Relaxed structures: LaNiGe2

Films of LaNiGe2 were cut with (001), (010) or (110) faces. Each has the bulk's composition, and bare surfaces. Indices refer to the conventional cell of the ordered crystal (Pnma). The in-plane lattice was held at the bulk's, and all atoms relaxed.

LaNiGe2 (Pnma), relaxed in r2SCAN:
{"group": "Pnma", "cell": {"a": 7.0, "b": 4.218, "c": 10.6}, "sites": [["Ge", "4c", 0.1427, 0.25, 0.5671], ["Ge", "4c", 0.1577, 0.25, 0.1697], ["La", "4c", 0.1692, 0.25, 0.8729], ["Ni", "4c", 0.006, 0.75, 0.6382]]}

LaNiGe2 (Pnma), relaxed in PBEsol:
{"group": "Pnma", "cell": {"a": 6.907, "b": 4.196, "c": 10.49}, "sites": [["Ge", "4c", 0.146, 0.25, 0.5667], ["Ge", "4c", 0.1527, 0.25, 0.1685], ["La", "4c", 0.172, 0.25, 0.8719], ["Ni", "4c", 0.0076, 0.75, 0.6377]]}

The (001) surface of LaNiGe2 (Pnma), 10.5 Å film, relaxed in r2SCAN:
16
Lattice="6.9999 0 0 0 4.2181 0 0 0 22.0909" pbc="T T F"
Ge 0.816 1.055 6.577
La 4.662 1.055 7.142
Ni 0.058 3.164 7.337
Ge 2.412 3.164 7.415
Ge 5.88 3.164 9.258
Ni 3.517 3.164 9.571
La 1.219 1.055 9.743
Ge 4.459 1.055 10.312
Ge 2.541 3.164 11.779
La 5.781 3.164 12.348
Ni 3.483 1.055 12.52
Ge 1.12 1.055 12.833
Ge 4.588 1.055 14.676
Ni 6.942 1.055 14.754
La 2.338 3.164 14.949
Ge 6.184 3.164 15.514

The (001) surface of LaNiGe2 (Pnma), 10.5 Å film, relaxed in PBEsol:
16
Lattice="6.9071 0 0 0 4.1956 0 0 0 22.0909" pbc="T T F"
Ge 0.845 1.049 6.621
La 4.63 1.049 7.195
Ni 0.061 3.147 7.339
Ge 2.413 3.147 7.439
Ge 5.829 3.147 9.284
Ni 3.47 3.147 9.587
La 1.212 1.049 9.746
Ge 4.419 1.049 10.322
Ge 2.488 3.147 11.769
La 5.695 3.147 12.345
Ni 3.437 1.049 12.504
Ge 1.078 1.049 12.807
Ge 4.494 1.049 14.652
Ni 6.846 1.049 14.752
La 2.277 3.147 14.896
Ge 6.062 3.147 15.47

The (010) surface of LaNiGe2 (Pnma), 10.5 Å film, relaxed in r2SCAN:
40
Lattice="10.6006 0 0 0 6.9999 0 0 0 21.3909" pbc="T T F"
Ge 6.101 0.998 6.393
Ge 1.915 1.315 6.416
Ge 9.8 4.498 6.393
Ge 3.385 4.815 6.416
La 9.289 1.205 6.486
La 6.612 4.705 6.486
Ni 3.908 0.104 6.672
Ni 1.392 3.604 6.672
Ge 7.101 2.348 8.469
Ge 8.8 5.848 8.469
La 3.984 2.32 8.584
Ge 0.727 2.378 8.623
Ni 9.169 3.458 8.552
La 1.317 5.82 8.584
Ge 4.573 5.878 8.623
Ni 6.732 6.958 8.552
Ge 6.023 0.85 10.695
Ge 1.814 1.094 10.695
La 9.187 1.099 10.695
Ni 1.461 3.445 10.695
Ge 9.877 4.35 10.695
Ge 3.486 4.594 10.695
La 6.714 4.599 10.695
Ni 3.839 6.945 10.695
La 3.984 2.32 12.807
Ge 0.727 2.378 12.768
Ni 9.169 3.458 12.839
La 1.317 5.82 12.807
Ge 4.573 5.878 12.768
Ni 6.732 6.958 12.839
Ge 7.101 2.348 12.922
Ge 8.8 5.848 12.922
Ni 3.908 0.104 14.719
Ni 1.392 3.604 14.719
La 9.289 1.205 14.905
La 6.612 4.705 14.905
Ge 6.101 0.998 14.998
Ge 1.915 1.315 14.975
Ge 9.8 4.498 14.998
Ge 3.385 4.815 14.975

The (010) surface of LaNiGe2 (Pnma), 10.5 Å film, relaxed in PBEsol:
40
Lattice="10.4898 0 0 0 6.9071 0 0 0 21.3909" pbc="T T F"
Ge 6.049 1.009 6.398
Ge 1.891 1.254 6.435
Ge 9.686 4.463 6.398
Ge 3.354 4.707 6.435
La 9.192 1.193 6.513
La 6.543 4.647 6.513
Ni 3.891 0.086 6.693
Ni 1.354 3.54 6.693
Ge 7.027 2.348 8.492
Ge 8.708 5.801 8.492
Ge 0.717 2.326 8.637
La 3.94 2.278 8.596
Ni 9.086 3.429 8.557
La 1.305 5.731 8.596
Ge 4.528 5.78 8.637
Ni 6.649 6.883 8.557
Ge 5.965 0.887 10.695
Ge 1.793 1.052 10.695
La 9.093 1.099 10.695
Ni 1.435 3.395 10.695
Ge 9.769 4.34 10.695
Ge 3.452 4.506 10.695
La 6.642 4.553 10.695
Ni 3.81 6.848 10.695
Ge 0.717 2.326 12.754
La 3.94 2.278 12.795
Ni 9.086 3.429 12.833
La 1.305 5.731 12.795
Ge 4.528 5.78 12.754
Ni 6.649 6.883 12.833
Ge 7.027 2.348 12.899
Ge 8.708 5.801 12.899
Ni 3.891 0.086 14.698
Ni 1.354 3.54 14.698
La 9.192 1.193 14.878
La 6.543 4.647 14.878
Ge 6.049 1.009 14.993
Ge 1.891 1.254 14.956
Ge 9.686 4.463 14.993
Ge 3.354 4.707 14.956

The (110) surface of LaNiGe2 (Pnma), 9.0 Å film, relaxed in r2SCAN:
40
Lattice="8.1725 0 0 0 10.6006 0 0 0 21.4046" pbc="T T F"
Ge 5.648 7.109 6.465
La 5.604 3.923 6.581
Ge 5.39 0.813 6.717
Ni 4.795 9.161 7.177
Ge 7.776 1.794 7.459
Ni 0.399 4.023 7.624
Ge 7.589 6.141 7.656
La 7.697 9.324 7.732
Ge 2.666 8.651 8.067
La 2.616 1.318 8.283
Ge 2.578 4.496 8.345
Ni 1.563 6.627 8.711
Ni 5.866 1.443 9.022
Ge 4.728 3.444 9.424
Ge 4.81 9.904 9.428
La 4.705 6.657 9.485
La 7.781 3.901 10.15
Ge 7.787 7.111 10.101
Ge 7.713 0.701 10.308
Ni 2.819 3.84 10.743
Ni 6.773 9.14 10.661
Ge 1.879 6.002 11.097
Ge 1.805 1.811 11.303
La 1.811 9.201 11.255
La 4.887 1.357 11.92
Ge 4.783 4.603 11.977
Ge 4.864 8.745 11.981
Ni 3.726 6.743 12.382
Ni 8.029 1.326 12.694
La 6.976 6.618 13.122
Ge 7.014 9.796 13.06
Ge 6.926 3.351 13.337
Ge 2.003 0.841 13.749
La 1.895 4.024 13.673
Ni 1.021 9.324 13.781
Ge 1.816 7.095 13.945
Ni 4.798 3.861 14.227
Ge 4.203 6.113 14.688
La 3.989 9.224 14.824
Ge 3.945 1.808 14.939

The (110) surface of LaNiGe2 (Pnma), 9.0 Å film, relaxed in PBEsol:
40
Lattice="8.0815 0 0 0 10.4898 0 0 0 21.4046" pbc="T T F"
Ge 5.485 7.01 6.517
La 5.535 3.877 6.618
Ge 5.296 0.811 6.734
Ni 4.714 9.074 7.217
Ge 7.696 1.766 7.508
Ni 0.403 3.98 7.667
Ge 7.465 6.068 7.707
La 7.565 9.217 7.772
Ge 2.596 8.546 8.085
La 2.583 1.312 8.3
Ge 2.598 4.467 8.284
Ni 1.524 6.536 8.739
Ni 5.79 1.423 9.031
Ge 4.698 3.418 9.438
La 4.634 6.591 9.51
Ge 4.717 9.806 9.468
Ge 7.67 7.04 10.13
La 7.694 3.866 10.174
Ge 7.657 0.703 10.278
Ni 2.782 3.826 10.716
Ni 6.704 9.071 10.689
Ge 1.829 5.948 11.127
La 1.792 9.111 11.231
Ge 1.815 1.796 11.275
La 4.852 1.346 11.894
Ge 4.769 4.561 11.937
Ge 4.788 8.663 11.966
Ni 3.695 6.668 12.374
Ni 7.961 1.291 12.666
La 6.902 6.557 13.105
Ge 6.887 9.711 13.121
Ge 6.89 3.301 13.32
La 1.92 3.972 13.633
Ge 2.02 0.823 13.698
Ni 1.001 9.225 13.738
Ge 1.79 7.011 13.897
Ni 4.772 3.829 14.188
Ge 4.189 6.055 14.67
La 3.951 9.122 14.787
Ge 4.001 1.765 14.887
